Relaxed structures: Ga3NPAs

In Ga3NPAs, one As atom in 6 (site 1 of 2) was replaced by S or Sb. All runs used one cell of 36 atoms, in which the atoms and the lattice relaxed.

Ga3NPAs (Cm), relaxed in r2SCAN:
{"group": "Cm", "cell": {"a": 12.238, "b": 3.683, "c": 10.32, "beta": 114.91}, "sites": [["As", "2a", 0.1695, 0, 0.7063], ["As", "2a", 0.4975, 0, 0.8733], ["Ga", "2a", 0.1858, 0.5, 0.3555], ["Ga", "2a", 0.1929, 0.5, 0.8641], ["Ga", "2a", 0.3327, 0, 0.145], ["Ga", "2a", 0.3339, 0, 0.6343], ["Ga", "2a", 0.4757, 0.5, 0.4968], ["Ga", "2a", 0.4792, 0.5, 0.0108], ["N", "2a", 0.3322, 0.5, 0.5353], ["N", "2a", 0.3345, 0.5, 0.0476], ["P", "2a", 0.1693, 0, 0.2102], ["P", "2a", 0.4969, 0, 0.3707]]}

Ga3NPAs (Cm), relaxed in r2SCAN+D3(BJ):
{"group": "Cm", "cell": {"a": 12.188, "b": 3.666, "c": 10.272, "beta": 114.89}, "sites": [["As", "2a", 0.1696, 0, 0.7062], ["As", "2a", 0.4974, 0, 0.8731], ["Ga", "2a", 0.1857, 0.5, 0.3555], ["Ga", "2a", 0.1929, 0.5, 0.8641], ["Ga", "2a", 0.3327, 0, 0.1448], ["Ga", "2a", 0.3339, 0, 0.6342], ["Ga", "2a", 0.4758, 0.5, 0.4968], ["Ga", "2a", 0.4792, 0.5, 0.0109], ["N", "2a", 0.3323, 0.5, 0.5357], ["N", "2a", 0.3344, 0.5, 0.048], ["P", "2a", 0.1693, 0, 0.2101], ["P", "2a", 0.4969, 0, 0.3706]]}

S substituting for As (site 1 of 2) in Ga3NPAs (Cm), 1 in 6, relaxed in r2SCAN:
36
Lattice="6.1013 -5.5398 0.0283 -6.1013 -5.5398 -0.0283 4.3936 0 -9.3272" pbc="T T T"
As 3.895 -5.54 -8.15
As 3.88 -9.251 -8.136
Ga 7.563 -7.398 -8.055
Ga 1.454 -5.54 -8.067
Ga 7.563 -3.682 -8.055
As 3.88 -1.829 -8.136
As 1.017 -7.402 -6.598
S 7.121 -5.54 -6.59
As 1.017 -3.677 -6.598
Ga 4.793 -9.228 -5.878
Ga 4.777 -5.54 -5.891
Ga 4.793 -1.852 -5.878
N 4.426 -7.359 -4.999
N -1.725 -5.54 -5.029
N 4.426 -3.72 -4.999
Ga 2.493 -7.373 -4.645
Ga -3.619 -5.54 -4.613
Ga 2.493 -3.707 -4.645
P 1.676 -9.217 -3.473
P 1.672 -5.54 -3.465
P 1.676 -1.862 -3.473
Ga 5.401 -7.381 -3.296
Ga -0.707 -5.54 -3.336
Ga 5.401 -3.699 -3.296
P -1.149 -7.387 -1.986
P -1.149 -3.692 -1.986
P 4.955 -5.54 -1.947
Ga -3.426 -7.377 -1.351
Ga -3.426 -3.703 -1.351
Ga 2.665 -5.54 -1.327
N -3.861 -5.54 -0.463
N 2.222 -7.365 -0.419
N 2.222 -3.715 -0.419
Ga 0.286 -7.394 -0.107
Ga -5.792 -5.54 -0.142
Ga 0.286 -3.686 -0.107

S substituting for As (site 1 of 2) in Ga3NPAs (Cm), 1 in 6, relaxed in PBEsol:
36
Lattice="6.0912 -5.5258 0.0285 -6.0912 -5.5258 -0.0285 4.3859 0 -9.3107" pbc="T T T"
As 3.873 -9.227 -8.118
Ga 1.448 -5.526 -8.058
As 3.887 -5.526 -8.136
As 3.873 -1.824 -8.118
Ga 7.547 -7.376 -8.04
Ga 7.547 -3.676 -8.04
As 1.015 -7.382 -6.582
S 7.109 -5.526 -6.574
As 1.015 -3.67 -6.582
Ga 4.781 -9.205 -5.86
Ga 4.773 -5.526 -5.88
Ga 4.781 -1.847 -5.86
N 4.423 -7.341 -4.993
N -1.725 -5.526 -5.024
N 4.423 -3.711 -4.993
Ga 2.494 -7.351 -4.635
Ga -3.619 -5.526 -4.609
Ga 2.494 -3.7 -4.635
P 1.671 -9.19 -3.465
P 1.664 -5.526 -3.457
P 1.671 -1.861 -3.465
Ga 5.393 -7.362 -3.29
Ga -0.711 -5.526 -3.332
Ga 5.393 -3.689 -3.29
P -1.149 -7.368 -1.981
P -1.149 -3.683 -1.981
P 4.946 -5.526 -1.94
Ga -3.422 -7.36 -1.346
Ga 2.659 -5.526 -1.324
Ga -3.422 -3.691 -1.346
N -3.851 -5.526 -0.471
N 2.222 -7.348 -0.425
N 2.222 -3.704 -0.425
Ga 0.289 -7.376 -0.111
Ga -5.778 -5.526 -0.144
Ga 0.289 -3.675 -0.111

S substituting for As (site 1 of 2) in Ga3NPAs (Cm), 1 in 6, relaxed in r2SCAN+D3(BJ):
36
Lattice="6.0764 -5.5152 0.0306 -6.0764 -5.5152 -0.0306 4.3719 0 -9.281" pbc="T T T"
As 3.861 -9.21 -8.093
As 3.877 -5.515 -8.109
As 3.861 -1.82 -8.093
Ga 7.529 -7.364 -8.012
Ga 1.446 -5.515 -8.028
Ga 7.529 -3.666 -8.012
As 1.009 -7.369 -6.564
S 7.089 -5.515 -6.553
As 1.009 -3.661 -6.564
Ga 4.757 -5.515 -5.861
Ga 4.77 -9.187 -5.846
Ga 4.77 -1.844 -5.846
N 4.408 -7.327 -4.976
N -1.72 -5.515 -5.009
N 4.408 -3.704 -4.976
Ga 2.481 -7.34 -4.623
Ga -3.609 -5.515 -4.596
Ga 2.481 -3.691 -4.623
P 1.668 -9.176 -3.454
P 1.668 -1.855 -3.454
P 1.664 -5.515 -3.446
Ga 5.38 -7.348 -3.278
Ga -0.705 -5.515 -3.321
Ga 5.38 -3.682 -3.278
P -1.148 -7.355 -1.977
P -1.148 -3.676 -1.977
P 4.932 -5.515 -1.935
Ga -3.414 -7.345 -1.343
Ga 2.653 -5.515 -1.318
Ga -3.414 -3.685 -1.343
N -3.844 -5.515 -0.465
N 2.214 -7.333 -0.419
N 2.214 -3.697 -0.419
Ga 0.284 -7.362 -0.109
Ga -5.768 -5.515 -0.145
Ga 0.284 -3.669 -0.109

Sb substituting for As (site 1 of 2) in Ga3NPAs (Cm), 1 in 6, relaxed in r2SCAN:
36
Lattice="6.1469 -5.5517 0.0365 -6.1469 -5.5517 -0.0365 4.4141 0 -9.3844" pbc="T T T"
As 3.91 -9.241 -8.202
Ga 7.623 -7.484 -8.163
As 3.869 -5.552 -8.203
Ga 7.623 -3.62 -8.163
As 3.91 -1.863 -8.202
Ga 1.432 -5.552 -8.136
As 1.032 -7.388 -6.649
Sb 7.195 -5.552 -6.591
As 1.032 -3.716 -6.649
Ga 4.843 -9.252 -5.934
Ga 4.738 -5.552 -5.908
Ga 4.843 -1.852 -5.934
N 4.39 -7.424 -4.992
N -1.68 -5.552 -5.019
N 4.39 -3.679 -4.992
Ga 2.465 -7.423 -4.652
Ga 2.465 -3.68 -4.652
Ga -3.583 -5.552 -4.593
P 1.659 -9.258 -3.459
P 1.691 -5.552 -3.481
P 1.659 -1.846 -3.459
Ga 5.412 -7.403 -3.308
Ga -0.679 -5.552 -3.33
Ga 5.412 -3.701 -3.308
P -1.15 -7.4 -1.98
P -1.15 -3.704 -1.98
P 4.992 -5.552 -1.947
Ga -3.455 -7.397 -1.396
Ga 2.707 -5.552 -1.357
Ga -3.455 -3.707 -1.396
N 2.249 -7.417 -0.473
N -3.91 -5.552 -0.477
N 2.249 -3.686 -0.473
Ga 0.32 -7.399 -0.104
Ga -5.846 -5.552 -0.141
Ga 0.32 -3.704 -0.104

Sb substituting for As (site 1 of 2) in Ga3NPAs (Cm), 1 in 6, relaxed in PBEsol:
36
Lattice="6.1376 -5.5349 0.0363 -6.1376 -5.5349 -0.0363 4.4076 0 -9.3726" pbc="T T T"
As 3.905 -9.214 -8.187
Ga 7.611 -7.459 -8.162
As 3.862 -5.535 -8.188
Ga 7.611 -3.611 -8.162
As 3.905 -1.855 -8.187
Ga 1.426 -5.535 -8.131
As 1.03 -7.369 -6.639
Sb 7.186 -5.535 -6.577
As 1.03 -3.7 -6.639
Ga 4.832 -9.224 -5.917
Ga 4.727 -5.535 -5.891
Ga 4.832 -1.845 -5.917
N 4.385 -7.402 -4.988
N -1.673 -5.535 -5.013
N 4.385 -3.668 -4.988
Ga 2.463 -7.403 -4.646
Ga -3.572 -5.535 -4.581
Ga 2.463 -3.667 -4.646
P 1.65 -9.23 -3.455
P 1.687 -5.535 -3.478
P 1.65 -1.84 -3.455
Ga 5.402 -7.38 -3.304
Ga -0.676 -5.535 -3.325
Ga 5.402 -3.69 -3.304
P -1.148 -7.377 -1.973
P -1.148 -3.692 -1.973
P 4.985 -5.535 -1.942
Ga -3.451 -7.373 -1.395
Ga 2.702 -5.535 -1.355
Ga -3.451 -3.697 -1.395
N 2.248 -7.392 -0.483
N -3.901 -5.535 -0.485
N 2.248 -3.678 -0.483
Ga 0.324 -7.376 -0.105
Ga -5.833 -5.535 -0.145
Ga 0.324 -3.694 -0.105

Sb substituting for As (site 1 of 2) in Ga3NPAs (Cm), 1 in 6, relaxed in r2SCAN+D3(BJ):
36
Lattice="6.1222 -5.5271 0.0379 -6.1222 -5.5271 -0.0379 4.3939 0 -9.3409" pbc="T T T"
As 3.894 -9.201 -8.163
As 3.851 -5.527 -8.163
As 3.894 -1.854 -8.163
Ga 7.592 -7.449 -8.125
Ga 1.424 -5.527 -8.096
Ga 7.592 -3.605 -8.125
As 1.025 -7.358 -6.618
Sb 7.163 -5.527 -6.558
As 1.025 -3.697 -6.618
Ga 4.821 -9.211 -5.905
Ga 4.715 -5.527 -5.878
Ga 4.821 -1.843 -5.905
N 4.372 -7.392 -4.971
N -1.672 -5.527 -4.999
N 4.372 -3.663 -4.971
Ga 2.452 -7.391 -4.632
Ga -3.57 -5.527 -4.573
Ga 2.452 -3.663 -4.632
P 1.683 -5.527 -3.465
P 1.65 -9.217 -3.441
P 1.65 -1.838 -3.441
Ga 5.39 -7.37 -3.292
Ga -0.675 -5.527 -3.315
Ga 5.39 -3.684 -3.292
P -1.147 -7.367 -1.97
P -1.147 -3.688 -1.97
P 4.971 -5.527 -1.937
Ga -3.442 -7.363 -1.389
Ga -3.442 -3.691 -1.389
Ga 2.695 -5.527 -1.349
N 2.242 -7.384 -0.473
N -3.892 -5.527 -0.477
N 2.242 -3.671 -0.473
Ga 0.319 -7.366 -0.104
Ga -5.823 -5.527 -0.144
Ga 0.319 -3.689 -0.104
